Relaxed structures: Co3Ga

Films of Co3Ga with (0001) faces were cut to different thicknesses. Each has the bulk's composition, and bare surfaces. The in-plane lattice was held at the bulk's, and all atoms relaxed.

Co3Ga (P63/mmc), spin-polarized, relaxed in PBEsol (VASP):
{"group": "P6_3/mmc", "cell": {"a": 5.005, "c": 4.048}, "sites": [["Co", "6h", 0.1653, 0.3306, 0.25], ["Ga", "2d", "1/3", "2/3", 0.75]]}

The (0001) surface of Co3Ga (P63/mmc), 4.0 Å film, spin-polarized, relaxed in PBEsol (VASP):
8
Lattice="5.0051 0 0 -2.5026 4.3346 0 0 0 15.0241" pbc="T T F"
Ga 2.503 1.445 6.263
Co 0 1.443 6.58
Co -1.253 3.613 6.58
Co 1.253 3.613 6.58
Co 1.25 0.722 8.444
Co 3.755 0.722 8.444
Co 2.503 2.892 8.444
Ga 0 2.89 8.761

The (0001) surface of Co3Ga (P63/mmc), 6.1 Å film, spin-polarized, relaxed in PBEsol (VASP):
12
Lattice="5.0051 0 0 -2.5026 4.3346 0 0 0 17.0482" pbc="T T F"
Ga 2.503 1.445 6.296
Co 0 1.41 6.559
Co -1.282 3.63 6.559
Co 1.282 3.63 6.559
Co 1.275 0.736 8.524
Co 3.73 0.736 8.524
Ga 0 2.89 8.524
Co 2.503 2.863 8.524
Co 0 1.41 10.489
Co -1.282 3.63 10.489
Co 1.282 3.63 10.489
Ga 2.503 1.445 10.753

The (0001) surface of Co3Ga (P63/mmc), 8.1 Å film, spin-polarized, relaxed in PBEsol (VASP):
16
Lattice="5.0051 0 0 -2.5026 4.3346 0 0 0 19.0724" pbc="T T F"
Ga 2.503 1.445 6.292
Co 0 1.418 6.557
Co -1.274 3.625 6.557
Co 1.274 3.625 6.557
Co 1.254 0.724 8.5
Co 3.751 0.724 8.5
Co 2.503 2.887 8.5
Ga 0 2.89 8.553
Ga 2.503 1.445 10.519
Co 0 1.448 10.573
Co -1.249 3.611 10.573
Co 1.249 3.611 10.573
Co 1.228 0.709 12.515
Co 3.777 0.709 12.515
Co 2.503 2.916 12.515
Ga 0 2.89 12.78
